Relaxed structures: PbSn2S2Se

In PbSn2S2Se, every Sn atom was replaced by Mg, Ge or Cd. Each began in the structure of PbSn2S2Se, and the atoms and the lattice relaxed within its symmetry.

PbSn2S2Se (Cmc21), relaxed in HSE06 (our DFT code):
{"group": "Cmc2_1", "cell": {"a": 17.949, "b": 6.174, "c": 6.076}, "sites": [["Pb", "4a", 0, 0.247, 0.001], ["S", "8b", 0.1646, 0.1919, 0.9614], ["Se", "4a", 0, 0.2509, 0.497], ["Sn", "8b", 0.1654, 0.2238, 0.5267]]}

PbSn2S2Se (Cmc21), relaxed in LDA (CP2K):
{"group": "Cmc2_1", "cell": {"a": 17.431, "b": 5.862, "c": 5.859}, "sites": [["Pb", "4a", 0, 0.2522, 0.0003], ["S", "8b", 0.1689, 0.2261, 0.9768], ["Se", "4a", 0, 0.25, 0.4931], ["Sn", "8b", 0.1695, 0.2345, 0.5135]]}

PbMg2S2Se (Cmc21), relaxed in PBEsol (our DFT code):
{"group": "Cmc2_1", "cell": {"a": 13.31, "b": 7.61, "c": 6.28}, "sites": [["Mg", "8b", 0.1771, 0.1561, 0.5551], ["Pb", "4a", 0, 0.317, 0.0033], ["S", "8b", 0.1884, 0.1486, 0.9424], ["Se", "4a", 0, 0.2876, 0.4758]]}

PbMg2S2Se (Cmc21), relaxed in r2SCAN (our DFT code):
{"group": "Cmc2_1", "cell": {"a": 13.317, "b": 7.549, "c": 6.452}, "sites": [["Mg", "8b", 0.1776, 0.1562, 0.5584], ["Pb", "4a", 0, 0.3147, 0.0143], ["S", "8b", 0.1904, 0.1474, 0.935], ["Se", "4a", 0, 0.2841, 0.4732]]}

PbGe2S2Se (Cmc21), unstable to distortion according to a learned potential, relaxed in PBEsol (our DFT code):
{"group": "Cmc2_1", "cell": {"a": 16.846, "b": 5.932, "c": 5.848}, "sites": [["Ge", "8b", 0.1688, 0.2103, 0.5323], ["Pb", "4a", 0, 0.2561, 0.0021], ["S", "8b", 0.174, 0.1914, 0.9548], ["Se", "4a", 0, 0.2437, 0.4979]]}

PbGe2S2Se (Cmc21), unstable to distortion according to a learned potential, relaxed in r2SCAN (our DFT code):
{"group": "Cmc2_1", "cell": {"a": 17.393, "b": 6.144, "c": 5.988}, "sites": [["Ge", "8b", 0.1596, 0.2038, 0.5417], ["Pb", "4a", 0, 0.2536, 0.0049], ["S", "8b", 0.1651, 0.1685, 0.9416], ["Se", "4a", 0, 0.2465, 0.5027]]}

PbCd2S2Se (Cmc21), relaxed in PBEsol (our DFT code):
{"group": "Cmc2_1", "cell": {"a": 13.284, "b": 7.768, "c": 6.599}, "sites": [["Cd", "8b", 0.1754, 0.1579, 0.4403], ["Pb", "4a", 0, 0.3181, 0.9821], ["S", "8b", 0.1849, 0.1487, 0.0595], ["Se", "4a", 0, 0.297, 0.544]]}

PbCd2S2Se (Cmc21), relaxed in r2SCAN (our DFT code):
{"group": "Cmc2_1", "cell": {"a": 13.394, "b": 7.842, "c": 6.672}, "sites": [["Cd", "8b", 0.1755, 0.1574, 0.4403], ["Pb", "4a", 0, 0.3183, 0.98], ["S", "8b", 0.1848, 0.149, 0.0598], ["Se", "4a", 0, 0.295, 0.5456]]}

PbCd2S2Se (Cmc21), relaxed in LDA (CP2K):
{"group": "Cmc2_1", "cell": {"a": 13.01, "b": 7.807, "c": 6.543}, "sites": [["Cd", "8b", 0.1747, 0.1577, 0.4397], ["Pb", "4a", 0, 0.3195, 0.982], ["S", "8b", 0.1831, 0.1477, 0.0567], ["Se", "4a", 0, 0.2993, 0.551]]}

PbGe2S2Se (Cmc21), held on the lattice of PbSn2S2Se, relaxed in HSE06 (our DFT code):
{"group": "Cmc2_1", "cell": {"a": 17.942, "b": 6.17, "c": 6.075}, "sites": [["Ge", "8b", 0.1536, 0.2, 0.5452], ["Pb", "4a", 0, 0.2508, 0.0038], ["S", "8b", 0.1584, 0.1655, 0.938], ["Se", "4a", 0, 0.2491, 0.504]]}

PbGe2S2Se (Cmc21), held on the lattice of PbSn2S2Se, relaxed in PBEsol (our DFT code):
{"group": "Cmc2_1", "cell": {"a": 17.622, "b": 5.949, "c": 5.93}, "sites": [["Ge", "8b", 0.1617, 0.2073, 0.5391], ["Pb", "4a", 0, 0.2511, 0.0012], ["S", "8b", 0.167, 0.1831, 0.9481], ["Se", "4a", 0, 0.2482, 0.4987]]}

PbGe2S2Se (Cmc21), held on the lattice of PbSn2S2Se, relaxed in r2SCAN (our DFT code):
{"group": "Cmc2_1", "cell": {"a": 17.909, "b": 6.159, "c": 6.08}, "sites": [["Ge", "8b", 0.1542, 0.2018, 0.5452], ["Pb", "4a", 0, 0.2522, 0.0051], ["S", "8b", 0.1593, 0.1652, 0.9374], ["Se", "4a", 0, 0.2497, 0.5038]]}
